Relaxed structures: WMo2VSe8

One point defect at a time was put into WMo2VSe8: Se vacancy (next to 2 Mo and 1 V); Se vacancy (next to 1 Mo and 2 V); W interstitial. The perfect cell has 24 atoms. Its lattice was held, and the atoms relaxed.

WMo2VSe8 (Pmm2), relaxed in rVV10:
{"group": "Pmm2", "cell": {"a": 3.358, "b": 12.983, "c": 5.828}, "sites": [["Mo", "1a", 0, 0, 0.6672], ["Mo", "1d", 0.5, 0.5, 0.8333], ["Se", "2g", 0, 0.1298, 0.3326], ["Se", "2g", 0, 0.3726, 0.6615], ["Se", "2h", 0.5, 0.1302, 0.8331], ["Se", "2h", 0.5, 0.375, 0.1733], ["V", "1b", 0, 0.5, 0.3336], ["W", "1c", 0.5, 0, 0.1648]]}

A neutral Se vacancy (next to 2 Mo and 1 V) in WMo2VSe8 (Pmm2), 24-atom cell, spin-polarized, relaxed in rVV10:
23
Lattice="6.716 0 0 -3.358 0 -5.8277 0 12.9833 0" pbc="T T T"
W -1.679 0.002 -4.861
W 1.679 0.002 -4.861
Se -1.683 4.834 -4.875
Se 1.683 4.834 -4.875
Se -1.684 8.111 -4.786
Se 1.684 8.111 -4.786
V 0 6.434 -3.974
Se 0 1.687 -3.881
Se 3.358 1.685 -3.881
V 3.358 6.469 -3.876
Se 0 11.297 -3.88
Se 3.358 11.298 -3.881
Se 0 4.93 -2.018
Mo 0 0.003 -1.933
Mo 3.358 0.002 -1.931
Se 3.358 4.862 -1.943
Se 3.358 8.141 -1.946
Se 1.678 1.692 -0.967
Se 5.038 1.692 -0.967
Mo 1.655 6.507 -0.951
Mo 5.061 6.507 -0.951
Se 1.677 11.293 -0.967
Se 5.039 11.293 -0.967

A neutral Se vacancy (next to 1 Mo and 2 V) in WMo2VSe8 (Pmm2), 24-atom cell, spin-polarized, relaxed in rVV10:
23
Lattice="6.716 0 0 -3.358 0 -5.8277 0 12.9833 0" pbc="T T T"
W 1.679 0 -4.867
W -1.679 12.982 -4.868
Se 1.679 4.786 -4.811
Se -1.679 5.096 -4.797
Se 1.679 8.125 -4.844
Se -0.003 1.685 -3.891
Se 3.361 1.685 -3.891
Se -0.001 11.295 -3.891
Se 3.359 11.295 -3.891
V 0.126 6.447 -3.837
V 3.232 6.447 -3.837
Se 0.027 4.804 -1.951
Se 3.331 4.804 -1.951
Se -0.022 8.154 -1.997
Se 3.38 8.154 -1.997
Mo 0.001 -0.001 -1.941
Mo 3.357 -0.001 -1.941
Se 1.679 1.689 -0.971
Se 5.037 1.686 -0.975
Mo 1.679 6.515 -1.042
Mo 5.037 6.47 -0.978
Se 1.679 11.29 -0.973
Se 5.037 11.293 -0.973

A neutral W interstitial in WMo2VSe8 (Pmm2), 24-atom cell, spin-polarized, relaxed in rVV10:
25
Lattice="6.716 0 0 -3.358 0 -5.8277 0 12.9833 0" pbc="T T T"
W 3.358 9.525 -5.796
W -1.657 0.11 -4.853
W 1.657 0.11 -4.853
Se -1.69 4.779 -4.84
Se 1.69 4.779 -4.84
Se -1.631 8.013 -4.804
Se 1.631 8.013 -4.804
Se 0 1.806 -3.88
Se 3.358 1.776 -3.872
V 0 6.335 -3.879
V 3.358 6.415 -3.854
Se 0 11.382 -3.884
Se 3.358 11.391 -3.914
Se 0 4.755 -1.967
Se 3.358 4.766 -1.98
Se 0 8.086 -2.04
Se 3.358 8.107 -1.987
Mo 0 0.102 -1.95
Mo 3.358 0.106 -1.919
Se 1.683 1.789 -0.97
Se 5.033 1.789 -0.97
Mo 1.696 6.428 -1.002
Mo 5.02 6.428 -1.002
Se 1.648 11.369 -0.947
Se 5.068 11.369 -0.947
